Orthorhombic Fe2Pt3 from first principles

The starting structure is a calculated one from the Alexandria database (agm005507863).

Method
Structure relaxed by r2SCAN in our DFT code. Also run on that structure: the hybrid HSE06 (our DFT code). Relaxed separately: PBEsol (our DFT code).

Computing times, on virtual CPUs of a shared AMD EPYC server
Method | k-points | One run
r2SCAN (our DFT code) | 8×8×8 | 2.3 min on 4 CPUs
r2SCAN (VASP) | 8×8×8 | not given
PBEsol (our DFT code) | 8×8×8 | 2.7 min on 2 CPUs
mBEEF (VASP) | 8×8×8 | not given
r2SCAN+rVV10 (our DFT code) | 8×8×8 | 1.9 min on 2 CPUs
HSE06 (our DFT code) | 8×8×8 | 3.8 min on 16 CPUs
HSEsol (our DFT code) | 8×8×8 | 3.8 min on 16 CPUs
PBEsol+DMFT (w2dynamics) | 8×8×8 | not given
One run is the wall time to compute the 10-atom cell from scratch, at fixed geometry with those k-points, plus any analysis of its bands, orbitals and charges, which differs between methods. DMFT's k-points and times are for primitive cells, which can have fewer atoms, and one run covers its bands and all the iterations of its loop.

r2SCAN tends to overstate a metal's moments. HSE06 tends to make a metal's bands too wide and its moments too large, so a GGA is often nearer to measurement. The density of states is a broadened average over interpolated bands, and can be 20% or more from the value at the Fermi level itself. Bulk Fe2Pt3 was computed with parallel spins. At its relaxed geometry under PBEsol, the lower of two antiparallel starts ends about 45 meV per magnetic atom higher, and no other order was tried.

Structure
The crystal is orthorhombic (Fdd2). Its primitive cell in POSCAR format:
Fe2Pt3
1.0
0 0 4.7482
-4.6787 0 2.3741
0 -6.5144 2.3741
Fe Pt
4 6
Direct
0.1742 0.057 0.5976
0.8287 0.943 0.4024
0.9812 0.443 0.0976
0.5218 0.557 0.9024
0.9644 0 0
0.7144 0.5 0.5
0.5322 0.0923 0.7911
0.4156 0.9077 0.2089
0.3745 0.4077 0.2911
0.0733 0.5923 0.7089

Stability
At 0 K, PBEsol finds no imaginary vibration at the zone centre.

Properties
Property | Method and value
Formation energy (eV/atom) | r2SCAN gives −0.239, PBEsol gives −0.101
Spin moment per atom (μB) | r2SCAN gives 1.55, HSE06 gives 1.61, PBEsol gives 1.42
Volume per atom (Å³) | r2SCAN gives 14.47, PBEsol gives 14.01
Density of states at E_F (states/eV per atom) | r2SCAN gives 0.64, HSE06 gives 0.33, PBEsol gives 0.79

It has no band gap in r2SCAN, and the states at the Fermi level are mainly Fe d and Pt d. It has none in HSE06 or HSEsol either. Dynamical mean-field theory (PBEsol+DMFT in w2dynamics; U = 6.6 eV and J = 0.82 eV on Fe d) describes the paramagnet at 600 K. Such results depend on U and J. The paramagnet is a bad metal, in which d electrons of Fe scatter too strongly to form quasiparticles, so it has no mass enhancement. It has unscreened d moments of up to 2.8 μB.

Experiment
A sample of this composition has been made, with a cell that fits Fm-3m (quoted by Okafor et al., 2024).